Relaxed structures: HfSe

In HfSe, a fraction x of the Se atoms was replaced by S. Every composition used one cell of 12 atoms with 6 of these sites, and the atoms and the lattice relaxed.

HfSe (P63/mmc), relaxed in SOGGA11 (VASP):
{"group": "P6_3/mmc", "cell": {"a": 3.483, "c": 7.433}, "sites": [["Hf", "2a", 0, 0, 0], ["Se", "2d", "1/3", "2/3", 0.75]]}

Hf6Se5S (P-62m), relaxed in PBEsol (our DFT code):
{"group": "P-62m", "cell": {"a": 5.882, "c": 7.331}, "sites": [["Hf", "6i", 0, 0.675, 0.246], ["S", "1a", 0, 0, 0], ["Se", "2c", "1/3", "2/3", 0], ["Se", "3g", 0, 0.3367, 0.5]]}

Hf6Se5S (P-62m), relaxed in HSE06 (our DFT code):
{"group": "P-62m", "cell": {"a": 5.927, "c": 7.377}, "sites": [["Hf", "6i", 0, 0.6748, 0.2462], ["S", "1a", 0, 0, 0], ["Se", "2c", "1/3", "2/3", 0], ["Se", "3g", 0, 0.3365, 0.5]]}

Hf3SeS2 (Cmcm), relaxed in PBEsol (our DFT code):
{"group": "Cmcm", "cell": {"a": 10.023, "b": 5.786, "c": 7.125}, "sites": [["Hf", "4a", 0, 0, 0], ["Hf", "8e", 0.1746, 0.5, 0], ["S", "8g", 0.1653, 0.168, 0.25], ["Se", "4c", 0, 0.3374, 0.75]]}

Hf3SeS2 (Cmcm), relaxed in SOGGA11 (VASP):
{"group": "Cmcm", "cell": {"a": 10.203, "b": 5.897, "c": 7.167}, "sites": [["Hf", "4a", 0, 0, 0], ["Hf", "8e", 0.1753, 0.5, 0], ["S", "8g", 0.1651, 0.1683, 0.75], ["Se", "4c", 0, 0.3377, 0.25]]}

Hf3SeS2 (Cmcm), relaxed in HSE06 (our DFT code):
{"group": "Cmcm", "cell": {"a": 10.094, "b": 5.828, "c": 7.179}, "sites": [["Hf", "4a", 0, 0, 0], ["Hf", "8e", 0.1743, 0.5, 0], ["S", "8g", 0.1655, 0.1678, 0.75], ["Se", "4c", 0, 0.3371, 0.25]]}

Hf6SeS5 (P-62m), relaxed in PBEsol (our DFT code):
{"group": "P-62m", "cell": {"a": 5.748, "c": 7.065}, "sites": [["Hf", "6i", 0, 0.3409, 0.246], ["S", "2d", "1/3", "2/3", 0.5], ["S", "3f", 0, 0.6697, 0], ["Se", "1b", 0, 0, 0.5]]}

Hf6SeS5 (P-62m), relaxed in HSE06 (our DFT code):
{"group": "P-62m", "cell": {"a": 5.789, "c": 7.118}, "sites": [["Hf", "6i", 0, 0.3407, 0.2461], ["S", "2d", "1/3", "2/3", 0.5], ["S", "3f", 0, 0.6694, 0], ["Se", "1b", 0, 0, 0.5]]}

HfS (P63/mmc), relaxed in SOGGA11 (VASP):
{"group": "P6_3/mmc", "cell": {"a": 3.354, "c": 7.047}, "sites": [["Hf", "2a", 0, 0, 0], ["S", "2c", "1/3", "2/3", 0.25]]}
